Computed properties of Ba2In6Sn (P-3m1)

The starting structure is a calculated one from the Alexandria database (agm005665412).

r2SCAN: meta-GGA DFT (our DFT code), gave the structure
PBEsol: plane-wave DFT (our DFT code), relaxed for itself
PET-OMat-S: machine-learned potential, relaxed for itself
SG4: plane-wave DFT (VASP), at the r2SCAN geometry

Computing times, on virtual CPUs of a shared AMD EPYC server
Method | k-points | One run
r2SCAN (our DFT code) | 5×5×5 | 42 s on 1 CPU
r2SCAN (VASP) | 5×5×5 | not given
PBEsol (our DFT code) | 5×5×5 | 24 s on 1 CPU
SG4 (VASP) | 5×5×5 | not given
r2SCAN+SOC (our DFT code) | 5×5×5 | 60 s on 2 CPUs
HSE06 (our DFT code) | 5×5×5 | 89 s on 6 CPUs
PET-OMat-S | n/a | under 1 s on 1 CPU
One run is the wall time to compute the 9-atom cell from scratch, at fixed geometry with those k-points, plus any analysis of its bands, orbitals and charges, which differs between methods.

SG4 is a GGA for solids, built on the semiclassical atom's expansion to fourth order. The density of states is a broadened average over interpolated bands, and can be 20% or more from the value at the Fermi level itself.

The crystal is trigonal (P-3m1). Its primitive cell in JSON:
{"lattice_angstrom": [[6.8631, 0.0, 0.0], [-3.4316, 5.9436, 0.0], [0.0, 0.0, 6.6896]], "species": ["In", "In", "In", "In", "In", "In", "Sn", "Ba", "Ba"], "fractional": [[0.1781, 0.8219, 0.6593], [0.8219, 0.1781, 0.3407], [0.1781, 0.3562, 0.6593], [0.8219, 0.6438, 0.3407], [0.6438, 0.8219, 0.6593], [0.3562, 0.1781, 0.3407], [0.0, 0.0, 0.0], [0.3333, 0.6667, 0.14], [0.6667, 0.3333, 0.86]]}

Property | Method and value
Formation energy (eV/atom) | r2SCAN gives −0.468, PBEsol gives −0.408, PET-OMat-S gives −0.382
Volume per atom (Å³) | r2SCAN gives 30.32, PBEsol gives 29.10, PET-OMat-S gives 31.44
Bulk modulus (GPa) | PBEsol gives 39, PET-OMat-S gives 32
Density of states at E_F (states/eV per atom) | r2SCAN gives 0.47, PBEsol gives 0.55, SG4 gives 0.56
Highest phonon at Γ (cm⁻¹) | PBEsol gives 139, PET-OMat-S gives 123

It has no band gap in r2SCAN. It has none in HSE06 either.

At 0 K, PBEsol finds no imaginary vibration at the zone centre.